Relaxed structures: Hf6CuAs2

One point defect at a time was put into Hf6CuAs2: As vacancy; Hf-on-As antisite; Hf vacancy (11-fold site). The perfect cell has 27 atoms. Its lattice was held, and the atoms relaxed.

Hf6CuAs2 (P31m), relaxed in r2SCAN:
{"group": "P31m", "cell": {"a": 7.363, "c": 3.629}, "sites": [["As", "2b", "1/3", "2/3", 0.4999], ["Cu", "1a", 0, 0, 0.9997], ["Hf", "3c", 0, 0.409, 0.0002], ["Hf", "3c", 0, 0.7502, 0.5]]}

Hf6CuAs2 (P31m), relaxed in PBEsol:
{"group": "P31m", "cell": {"a": 7.321, "c": 3.588}, "sites": [["As", "2b", "1/3", "2/3", 0.5], ["Cu", "1a", 0, 0, 0.9998], ["Hf", "3c", 0, 0.4091, 0.0001], ["Hf", "3c", 0, 0.7487, 0.5]]}

A neutral As vacancy in Hf6CuAs2 (P31m), 27-atom cell, relaxed in r2SCAN:
{"group": "R3", "cell": {"a": 12.753, "c": 10.887}, "sites": [["As", "3a", 0, 0, 0.1693], ["As", "3a", 0, 0, 0.8298], ["As", "9b", 0.0003, 0.6679, 0.8335], ["Cu", "9b", 0.0009, 0.334, 0.3331], ["Hf", "9b", 0.0806, 0.242, 0.5005], ["Hf", "9b", 0.0809, 0.2492, 0.8324], ["Hf", "9b", 0.0827, 0.5003, 0.8338], ["Hf", "9b", 0.1935, 0.7279, 0.3389], ["Hf", "9b", 0.1948, 0.728, 0.995], ["Hf", "9b", 0.1968, 0.1364, 0.9998]]}

A neutral As vacancy in Hf6CuAs2 (P31m), 27-atom cell, relaxed in PBEsol:
{"group": "R3", "cell": {"a": 12.681, "c": 10.763}, "sites": [["As", "3a", 0, 0, 0.1686], ["As", "3a", 0, 0, 0.8299], ["As", "9b", 0.0001, 0.6677, 0.8336], ["Cu", "9b", 0.0013, 0.3341, 0.3332], ["Hf", "9b", 0.0808, 0.2406, 0.5005], ["Hf", "9b", 0.0815, 0.2487, 0.8325], ["Hf", "9b", 0.0832, 0.5013, 0.8337], ["Hf", "9b", 0.1935, 0.7281, 0.3388], ["Hf", "9b", 0.195, 0.7279, 0.9951], ["Hf", "9b", 0.197, 0.7273, 0.6665]]}

A neutral Hf-on-As antisite in Hf6CuAs2 (P31m), 27-atom cell, relaxed in r2SCAN:
{"group": "R3", "cell": {"a": 12.753, "c": 10.887}, "sites": [["As", "3a", 0, 0, 0.1677], ["As", "3a", 0, 0, 0.8222], ["As", "9b", 0.0054, 0.6676, 0.834], ["Cu", "9b", 0.0044, 0.3341, 0.9986], ["Hf", "3a", 0, 0, 0.5233], ["Hf", "9b", 0.0804, 0.5006, 0.1687], ["Hf", "9b", 0.0819, 0.248, 0.1652], ["Hf", "9b", 0.082, 0.4989, 0.4954], ["Hf", "9b", 0.1832, 0.7303, 0.3377], ["Hf", "9b", 0.1926, 0.1346, 0.9949], ["Hf", "9b", 0.1952, 0.7272, 0.0011]]}

A neutral Hf-on-As antisite in Hf6CuAs2 (P31m), 27-atom cell, relaxed in PBEsol:
{"group": "R3", "cell": {"a": 12.681, "c": 10.763}, "sites": [["As", "3a", 0, 0, 0.1674], ["As", "3a", 0, 0, 0.8224], ["As", "9b", 0.0055, 0.6673, 0.834], ["Cu", "9b", 0.0043, 0.334, 0.9985], ["Hf", "3a", 0, 0, 0.5248], ["Hf", "9b", 0.081, 0.5016, 0.1686], ["Hf", "9b", 0.0822, 0.2474, 0.1655], ["Hf", "9b", 0.0828, 0.5, 0.4949], ["Hf", "9b", 0.1832, 0.7309, 0.3379], ["Hf", "9b", 0.1926, 0.1349, 0.9951], ["Hf", "9b", 0.1957, 0.7274, 0.0006]]}

A neutral Hf vacancy (11-fold site) in Hf6CuAs2 (P31m), 27-atom cell, relaxed in r2SCAN:
26
Lattice="-3.6814 -6.3764 3.6291 7.3628 0 3.6291 -3.6814 6.3764 3.6291" pbc="T T T"
Hf -0.957 1.657 1.721
Hf -0.903 -1.575 1.773
Hf 1.815 -0.006 1.773
Hf -2.126 -3.76 3.623
Hf 1.508 -2.612 3.56
Hf -2.935 0.031 3.615
Cu 0.014 -0.024 3.641
Hf 4.319 -0.039 3.623
Hf 1.44 2.558 3.615
Hf -2.161 3.743 3.681
As -0.037 -4.271 5.443
As -3.64 -2.106 5.427
As 3.717 -2.103 5.443
Hf -0.914 1.584 5.441
As -3.687 2.105 5.448
As 3.644 2.099 5.427
As 0.02 4.245 5.448
Hf -0.872 -1.617 5.547
Hf 1.837 -0.053 5.547
Hf 2.679 -4.641 5.56
Hf -3 -0.015 7.267
Cu -0.06 0.104 7.342
Hf 1.513 2.591 7.267
Hf -0.893 -1.635 9.022
Hf 1.863 -0.044 9.022
Cu -0.01 0.017 10.815

A neutral Hf vacancy (11-fold site) in Hf6CuAs2 (P31m), 27-atom cell, relaxed in PBEsol:
26
Lattice="-3.6607 -6.3406 3.5878 7.3214 0 3.5878 -3.6607 6.3406 3.5878" pbc="T T T"
Hf -0.958 1.66 1.697
Hf -0.899 -1.577 1.756
Hf 1.816 -0.01 1.756
Hf 1.502 -2.601 3.524
Hf -2.109 -3.744 3.584
Hf -2.919 0.035 3.573
Cu 0.013 -0.022 3.601
Hf 4.297 -0.046 3.584
Hf 1.43 2.546 3.573
Hf -2.147 3.719 3.63
As -0.035 -4.249 5.385
As -3.616 -2.094 5.359
As 3.698 -2.094 5.385
Hf -0.918 1.591 5.371
As -3.671 2.091 5.385
As 3.621 2.085 5.359
As 0.025 4.224 5.385
Hf 2.655 -4.599 5.511
Hf -0.866 -1.616 5.49
Hf 1.833 -0.058 5.49
Hf -2.984 -0.012 7.184
Hf 1.502 2.578 7.184
Cu -0.068 0.117 7.262
Hf -0.889 -1.636 8.913
Hf 1.861 -0.049 8.913
Cu -0.008 0.014 10.691
